Relaxed structures: KBiTi2O6

Hydrostatic pressure was applied to KBiTi2O6. The atoms and the lattice relaxed at each pressure.

KBiTi2O6 (P4/mmm), unstable to distortion according to a learned potential, relaxed in r2SCAN (VASP):
{"group": "P4/mmm", "cell": {"a": 3.907, "c": 7.762}, "sites": [["Bi", "1b", 0, 0, 0.5], ["K", "1a", 0, 0, 0], ["O", "1c", 0.5, 0.5, 0], ["O", "1d", 0.5, 0.5, 0.5], ["O", "4i", 0, 0.5, 0.2725], ["Ti", "2h", 0.5, 0.5, 0.2462]]}

KBiTi2O6 (P4/mmm), at 2.5 GPa, relaxed in PBEsol (GPAW):
{"group": "P4/mmm", "cell": {"a": 3.877, "c": 7.727}, "sites": [["Bi", "1b", 0, 0, 0.5], ["K", "1a", 0, 0, 0], ["O", "1c", 0.5, 0.5, 0], ["O", "1d", 0.5, 0.5, 0.5], ["O", "4i", 0, 0.5, 0.2713], ["Ti", "2h", 0.5, 0.5, 0.2455]]}

KBiTi2O6 (P4/mmm), at 2.5 GPa, relaxed in r2SCAN (VASP):
{"group": "P4/mmm", "cell": {"a": 3.889, "c": 7.737}, "sites": [["Bi", "1b", 0, 0, 0.5], ["K", "1a", 0, 0, 0], ["O", "1c", 0.5, 0.5, 0], ["O", "1d", 0.5, 0.5, 0.5], ["O", "4i", 0, 0.5, 0.2721], ["Ti", "2h", 0.5, 0.5, 0.2459]]}

KBiTi2O6 (P4/mmm), at 5 GPa, relaxed in PBEsol (GPAW):
{"group": "P4/mmm", "cell": {"a": 3.859, "c": 7.702}, "sites": [["Bi", "1b", 0, 0, 0.5], ["K", "1a", 0, 0, 0], ["O", "1c", 0.5, 0.5, 0], ["O", "1d", 0.5, 0.5, 0.5], ["O", "4i", 0, 0.5, 0.271], ["Ti", "2h", 0.5, 0.5, 0.2452]]}

KBiTi2O6 (P4/mmm), at 5 GPa, relaxed in r2SCAN (VASP):
{"group": "P4/mmm", "cell": {"a": 3.872, "c": 7.713}, "sites": [["Bi", "1b", 0, 0, 0.5], ["K", "1a", 0, 0, 0], ["O", "1c", 0.5, 0.5, 0], ["O", "1d", 0.5, 0.5, 0.5], ["O", "4i", 0, 0.5, 0.2718], ["Ti", "2h", 0.5, 0.5, 0.2455]]}

KBiTi2O6 (P4/mmm), at 10 GPa, relaxed in PBEsol (GPAW):
{"group": "P4/mmm", "cell": {"a": 3.827, "c": 7.655}, "sites": [["Bi", "1b", 0, 0, 0.5], ["K", "1a", 0, 0, 0], ["O", "1c", 0.5, 0.5, 0], ["O", "1d", 0.5, 0.5, 0.5], ["O", "4i", 0, 0.5, 0.2706], ["Ti", "2h", 0.5, 0.5, 0.2446]]}

KBiTi2O6 (P4/mmm), at 10 GPa, relaxed in r2SCAN (VASP):
{"group": "P4/mmm", "cell": {"a": 3.841, "c": 7.667}, "sites": [["Bi", "1b", 0, 0, 0.5], ["K", "1a", 0, 0, 0], ["O", "1c", 0.5, 0.5, 0], ["O", "1d", 0.5, 0.5, 0.5], ["O", "4i", 0, 0.5, 0.2713], ["Ti", "2h", 0.5, 0.5, 0.245]]}
